Crystal record: ScV6GaGe5 (P-6m2)

The starting structure is that of ScMn6GaGe5 (P-6m2), with Mn replaced by V.

VASP relaxed the atoms and the lattice in PBE, with PBE PAW potentials (Sc_sv, V_pv, Ga_d, Ge_d), a 520 eV cutoff, Gaussian smearing of 0.1 eV and 6×6×3 k-points along the computed cell's own vectors. The spins are collinear and spin–orbit coupling is left out, so no moment has an orbital part. An atom's moment is the part within a sphere round it, so the atoms' moments needn't add up to the cell's.

Computing times, on virtual CPUs of a shared server
Method | k-points | Work | Runs | Total CPU time
PBE (VASP) | 6×6×3 | 1 cell of 13 atoms, relaxed | 6 | 3.4 h
A total includes any relaxation, mostly from another method's geometry, and further runs for band edges, spin states, other properties or references, whose cells and meshes can differ.

The PBE formation energy is against the pure elements, each relaxed by the same method, and has no fitted corrections. In a test on known compounds, such values lay typically 0.05 eV per atom from measured enthalpies, and over 0.18 in one case of ten. It doesn't show whether the crystal is stable against other compounds.

The crystal is hexagonal, P-6m2 (No. 187), with a = 5.183 Å, c = 8.608 Å. These and the sites are of the conventional cell, and the computed one has 13 atoms.

Element | Site | Position | Spin moment in PBE (μB)
Sc | 1a | 0, 0, 0 | 0.00
V | 6n | 0.5003, 0.0005, 0.2480 | 0.00
Ga | 1f | 2/3, 1/3, 1/2 | 0.00
Ge | 1c | 1/3, 2/3, 0 | 0.00
Ge | 1e | 2/3, 1/3, 0 | 0.00
Ge | 2g | 0, 0, 0.3185 | 0.00
Ge | 1d | 1/3, 2/3, 1/2 | 0.00

Property | Method and value
Net spin moment of the 13-atom cell | PBE gives 0.00 μB
Formation energy | PBE gives −0.405 eV/atom
Volume | PBE gives 15.40 Å³ per atom

In PBE the state given has no atom with a moment of 0.1 μB or more, and no gap or one of under 0.1 eV. Its spins started with sizes of 2.5 μB on V. The crystal was first relaxed from a start with parallel spins, and two other patterns of signs were then tried at that geometry. Both ended with much the same moments as the first. An order that wasn't tried may lie lower. The relaxation kept the symmetry of the atoms and their starting spins. Any distortions of under 0.02 Å were then averaged out.